CoGe2NiSi4 (Pm)

This crystal was modelled from CoPt2NiSi4 (Pm; itself made from NiSi by substitution) by replacing Pt by Ge.

How was it computed?
The geometry is from PBE (Quantum ESPRESSO, 45 Ry cutoff) under symmetry constraints. Values from the machine-learned potential MACE-MPA-0 follow a separate relaxation.

Computing times, on virtual CPUs of a shared server
Method | k-points | One run
PBE (Quantum ESPRESSO) | 7×11×6 | 2.1 min on 8 CPUs
MS2 (VASP) | 7×11×6 | not given
MACE-MPA-0 | n/a | under 1 s on 1 CPU
One run is the wall time to compute the 8-atom cell from scratch, at fixed geometry with those k-points, plus any analysis of its bands, orbitals and charges, which differs between methods.

An atom moved by 0.8 Å as the cell relaxed, so its bonds may not be those that it was built with. The cell's proportions changed by 25% as it relaxed. A machine-learned potential finds that this structure, once disturbed, distorts and gains at least 6 meV per atom. The density of states is a broadened average over interpolated bands, and can be 20% or more from the value at the Fermi level itself. The properties listed below are for a state with no moment on Co or Ni.

Where are the atoms?
The crystal is monoclinic (Pm). Its primitive cell in JSON:
{"lattice_angstrom": [[4.8885, 0.0, -0.1569], [0.0, 3.7948, 0.0], [-0.2176, 0.0, 6.7128]], "species": ["Si", "Si", "Si", "Si", "Co", "Ni", "Ge", "Ge"], "fractional": [[0.6436, 0.5, 0.595], [0.368, 0.0, 0.3983], [0.3367, 0.5, 0.9293], [0.6633, 0.0, 0.0748], [0.567, 0.5, 0.251], [0.4267, 0.0, 0.7454], [0.9476, 0.0, 0.7767], [0.0471, 0.5, 0.2296]]}

What does the calculation predict?
Property | Method and value
Formation energy (eV/atom) | PBE gives −0.061, MACE-MPA-0 gives −0.096
Volume per atom (Å³) | PBE gives 15.55, MACE-MPA-0 gives 15.20
Density of states at E_F (states/eV per atom) | PBE gives 0.39

It has no band gap in PBE.

What is known of its stability?
At 0 K, MACE-MPA-0 finds it unstable against strain.